Relaxed structures: Ca2Si

Films of Ca2Si with (111) faces were cut to different thicknesses. Each has the bulk's composition, and bare surfaces. The in-plane lattice was held at the bulk's, and all atoms relaxed.

The (111) surface of Ca2Si (Fm-3m), 4.1 Å film, relaxed in r2SCAN (VASP):
3
Lattice="5.0684 0 0 -2.5342 4.3894 0 0 0 15.0692" pbc="T T F"
Ca 0 0 6.514
Si 2.534 1.463 7.535
Ca 0 2.926 8.555

The (111) surface of Ca2Si (Fm-3m), 8.3 Å film, relaxed in r2SCAN (VASP):
6
Lattice="5.0684 0 0 -2.5342 4.3894 0 0 0 19.2075" pbc="T T F"
Ca 0 0 6.527
Si 2.534 1.463 7.51
Ca 0 2.926 8.574
Ca 2.534 1.463 10.634
Si 0 2.926 11.698
Ca 0 0 12.681

The (111) surface of Ca2Si (Fm-3m), 12.4 Å film, relaxed in r2SCAN (VASP):
9
Lattice="5.0684 0 0 -2.5342 4.3894 0 0 0 23.3459" pbc="T T F"
Ca 0 0 6.526
Si 2.534 1.463 7.509
Ca 0 2.926 8.571
Ca 2.534 1.463 10.634
Si 0 2.926 11.673
Ca 0 0 12.712
Ca 0 2.926 14.775
Si 0 0 15.837
Ca 2.534 1.463 16.82

The (111) surface of Ca2Si (Fm-3m), 16.6 Å film, relaxed in r2SCAN (VASP):
12
Lattice="5.0684 0 0 -2.5342 4.3894 0 0 0 27.4842" pbc="T T F"
Ca 0 0 6.526
Si 2.534 1.463 7.508
Ca 0 2.926 8.57
Ca 2.534 1.463 10.635
Si 0 2.926 11.674
Ca 0 0 12.708
Ca 0 2.926 14.777
Si 0 0 15.81
Ca 2.534 1.463 16.849
Ca 0 0 18.914
Si 2.534 1.463 19.976
Ca 0 2.926 20.958
